Relaxed structures: Y2Pt4Ga3Si

In Y2Pt4Ga3Si, one Si atom in 4 was replaced by As, In or Pb. All runs used one cell of 40 atoms, in which the atoms and the lattice relaxed.

Y2Pt4Ga3Si (P-4m2), relaxed in r2SCAN:
{"group": "P-4m2", "cell": {"a": 4.149, "c": 10.442}, "sites": [["Ga", "1c", 0.5, 0.5, 0.5], ["Ga", "2g", 0, 0.5, 0.1376], ["Pt", "1a", 0, 0, 0], ["Pt", "1b", 0.5, 0.5, 0], ["Pt", "2g", 0, 0.5, 0.3718], ["Si", "1d", 0, 0, 0.5], ["Y", "2g", 0, 0.5, 0.7419]]}

Y2Pt4Ga3Si (P-4m2), relaxed in PBEsol:
{"group": "P-4m2", "cell": {"a": 4.123, "c": 10.41}, "sites": [["Ga", "1c", 0.5, 0.5, 0.5], ["Ga", "2g", 0, 0.5, 0.1383], ["Pt", "1a", 0, 0, 0], ["Pt", "1b", 0.5, 0.5, 0], ["Pt", "2g", 0, 0.5, 0.3717], ["Si", "1d", 0, 0, 0.5], ["Y", "2g", 0, 0.5, 0.7423]]}

Y2Pt4Ga3Si (P-4m2), relaxed in HSE06:
{"group": "P-4m2", "cell": {"a": 4.145, "c": 10.461}, "sites": [["Ga", "1c", 0.5, 0.5, 0.5], ["Ga", "2g", 0, 0.5, 0.1375], ["Pt", "1a", 0, 0, 0], ["Pt", "1b", 0.5, 0.5, 0], ["Pt", "2g", 0, 0.5, 0.3719], ["Si", "1d", 0, 0, 0.5], ["Y", "2g", 0, 0.5, 0.7399]]}

As substituting for Si in Y2Pt4Ga3Si (P-4m2), 1 in 4, relaxed in r2SCAN:
{"group": "I-4m2", "cell": {"a": 8.313, "c": 20.91}, "sites": [["As", "2a", 0, 0, 0], ["Ga", "8g", 0.2462, 0.2462, 0.5], ["Ga", "8i", 0, 0.249, 0.318], ["Ga", "8i", 0, 0.25, 0.8191], ["Pt", "2c", 0, 0.5, 0.25], ["Pt", "2d", 0, 0.5, 0.75], ["Pt", "4e", 0, 0, 0.2488], ["Pt", "8h", 0.2496, 0.2504, 0.75], ["Pt", "8i", 0, 0.2498, 0.4347], ["Pt", "8i", 0, 0.2591, 0.9361], ["Si", "2b", 0, 0, 0.5], ["Si", "4f", 0, 0.5, 0.0022], ["Y", "8i", 0, 0.2511, 0.1218], ["Y", "8i", 0, 0.2512, 0.6221]]}

As substituting for Si in Y2Pt4Ga3Si (P-4m2), 1 in 4, relaxed in PBEsol:
{"group": "I-4m2", "cell": {"a": 8.259, "c": 20.857}, "sites": [["As", "2a", 0, 0, 0], ["Ga", "8g", 0.2467, 0.2467, 0.5], ["Ga", "8i", 0, 0.2491, 0.3184], ["Ga", "8i", 0, 0.2501, 0.8194], ["Pt", "2c", 0, 0.5, 0.25], ["Pt", "2d", 0, 0.5, 0.75], ["Pt", "4e", 0, 0, 0.2489], ["Pt", "8h", 0.2496, 0.2504, 0.75], ["Pt", "8i", 0, 0.2496, 0.4347], ["Pt", "8i", 0, 0.2588, 0.9359], ["Si", "2b", 0, 0, 0.5], ["Si", "4f", 0, 0.5, 0.0023], ["Y", "8i", 0, 0.251, 0.6221], ["Y", "8i", 0, 0.2511, 0.1221]]}

As substituting for Si in Y2Pt4Ga3Si (P-4m2), 1 in 4, relaxed in HSE06:
{"group": "I-4m2", "cell": {"a": 8.3, "c": 20.961}, "sites": [["As", "2a", 0, 0, 0], ["Ga", "8g", 0.2463, 0.2463, 0.5], ["Ga", "8i", 0, 0.249, 0.318], ["Ga", "8i", 0, 0.2503, 0.8191], ["Pt", "2c", 0, 0.5, 0.25], ["Pt", "2d", 0, 0.5, 0.75], ["Pt", "4e", 0, 0, 0.2488], ["Pt", "8h", 0.2497, 0.2503, 0.75], ["Pt", "8i", 0, 0.25, 0.4348], ["Pt", "8i", 0, 0.2581, 0.9363], ["Si", "2b", 0, 0, 0.5], ["Si", "4f", 0, 0.5, 0.002], ["Y", "8i", 0, 0.2511, 0.1208], ["Y", "8i", 0, 0.2512, 0.6211]]}

In substituting for Si in Y2Pt4Ga3Si (P-4m2), 1 in 4, relaxed in r2SCAN:
{"group": "I-4m2", "cell": {"a": 8.301, "c": 21.152}, "sites": [["Ga", "8g", 0.248, 0.248, 0], ["Ga", "8i", 0, 0.2485, 0.8169], ["Ga", "8i", 0, 0.2501, 0.3189], ["In", "2a", 0, 0, 0], ["Pt", "2c", 0, 0.5, 0.25], ["Pt", "2d", 0, 0.5, 0.75], ["Pt", "4e", 0, 0, 0.2508], ["Pt", "8h", 0.2492, 0.2508, 0.25], ["Pt", "8i", 0, 0.25, 0.4354], ["Pt", "8i", 0, 0.2703, 0.9311], ["Si", "2b", 0, 0, 0.5], ["Si", "4f", 0, 0.5, 0.0031], ["Y", "8i", 0, 0.2463, 0.621], ["Y", "8i", 0, 0.2535, 0.124]]}

In substituting for Si in Y2Pt4Ga3Si (P-4m2), 1 in 4, relaxed in PBEsol:
{"group": "I-4m2", "cell": {"a": 8.243, "c": 21.11}, "sites": [["Ga", "8g", 0.2483, 0.2483, 0], ["Ga", "8i", 0, 0.2484, 0.8174], ["Ga", "8i", 0, 0.2502, 0.3192], ["In", "2a", 0, 0, 0], ["Pt", "2c", 0, 0.5, 0.25], ["Pt", "2d", 0, 0.5, 0.75], ["Pt", "4e", 0, 0, 0.2507], ["Pt", "8h", 0.2492, 0.2508, 0.25], ["Pt", "8i", 0, 0.2496, 0.4351], ["Pt", "8i", 0, 0.2714, 0.9313], ["Si", "2b", 0, 0, 0.5], ["Si", "4f", 0, 0.5, 0.0037], ["Y", "8i", 0, 0.246, 0.6217], ["Y", "8i", 0, 0.2528, 0.1242]]}

In substituting for Si in Y2Pt4Ga3Si (P-4m2), 1 in 4, relaxed in HSE06:
{"group": "I-4m2", "cell": {"a": 8.291, "c": 21.206}, "sites": [["Ga", "8g", 0.2478, 0.2478, 0], ["Ga", "8i", 0, 0.2484, 0.8168], ["Ga", "8i", 0, 0.2504, 0.3189], ["In", "2a", 0, 0, 0], ["Pt", "2c", 0, 0.5, 0.25], ["Pt", "2d", 0, 0.5, 0.75], ["Pt", "4e", 0, 0, 0.251], ["Pt", "8h", 0.2492, 0.2508, 0.25], ["Pt", "8i", 0, 0.25, 0.4355], ["Pt", "8i", 0, 0.2704, 0.931], ["Si", "2b", 0, 0, 0.5], ["Si", "4f", 0, 0.5, 0.0032], ["Y", "8i", 0, 0.2456, 0.6198], ["Y", "8i", 0, 0.2542, 0.1232]]}

Pb substituting for Si in Y2Pt4Ga3Si (P-4m2), 1 in 4, relaxed in r2SCAN:
{"group": "I-4m2", "cell": {"a": 8.319, "c": 21.173}, "sites": [["Ga", "8g", 0.2479, 0.2479, 0.5], ["Ga", "8i", 0, 0.2489, 0.8171], ["Ga", "8i", 0, 0.249, 0.3182], ["Pb", "2a", 0, 0, 0], ["Pt", "2c", 0, 0.5, 0.25], ["Pt", "2d", 0, 0.5, 0.75], ["Pt", "4e", 0, 0, 0.2499], ["Pt", "8h", 0.2496, 0.2504, 0.25], ["Pt", "8i", 0, 0.2498, 0.4344], ["Pt", "8i", 0, 0.2754, 0.9314], ["Si", "2b", 0, 0, 0.5], ["Si", "4f", 0, 0.5, 0.0044], ["Y", "8i", 0, 0.2471, 0.6222], ["Y", "8i", 0, 0.2555, 0.1254]]}

Pb substituting for Si in Y2Pt4Ga3Si (P-4m2), 1 in 4, relaxed in PBEsol:
{"group": "I-4m2", "cell": {"a": 8.254, "c": 21.156}, "sites": [["Ga", "8g", 0.2477, 0.2477, 0.5], ["Ga", "8i", 0, 0.2489, 0.8178], ["Ga", "8i", 0, 0.2491, 0.3184], ["Pb", "2a", 0, 0, 0], ["Pt", "2c", 0, 0.5, 0.25], ["Pt", "2d", 0, 0.5, 0.75], ["Pt", "4e", 0, 0, 0.2496], ["Pt", "8h", 0.2498, 0.2502, 0.25], ["Pt", "8i", 0, 0.249, 0.4339], ["Pt", "8i", 0, 0.2771, 0.9315], ["Si", "2b", 0, 0, 0.5], ["Si", "4f", 0, 0.5, 0.0055], ["Y", "8i", 0, 0.2465, 0.6229], ["Y", "8i", 0, 0.2548, 0.1257]]}

Pb substituting for Si in Y2Pt4Ga3Si (P-4m2), 1 in 4, relaxed in HSE06:
{"group": "I-4m2", "cell": {"a": 8.309, "c": 21.22}, "sites": [["Ga", "8g", 0.2482, 0.2482, 0.5], ["Ga", "8i", 0, 0.2486, 0.8172], ["Ga", "8i", 0, 0.2495, 0.3182], ["Pb", "2a", 0, 0, 0], ["Pt", "2c", 0, 0.5, 0.25], ["Pt", "2d", 0, 0.5, 0.75], ["Pt", "4e", 0, 0, 0.2501], ["Pt", "8h", 0.2498, 0.2502, 0.25], ["Pt", "8i", 0, 0.2498, 0.4346], ["Pt", "8i", 0, 0.2746, 0.9314], ["Si", "2b", 0, 0, 0.5], ["Si", "4f", 0, 0.5, 0.0042], ["Y", "8i", 0, 0.2462, 0.6208], ["Y", "8i", 0, 0.2564, 0.1242]]}
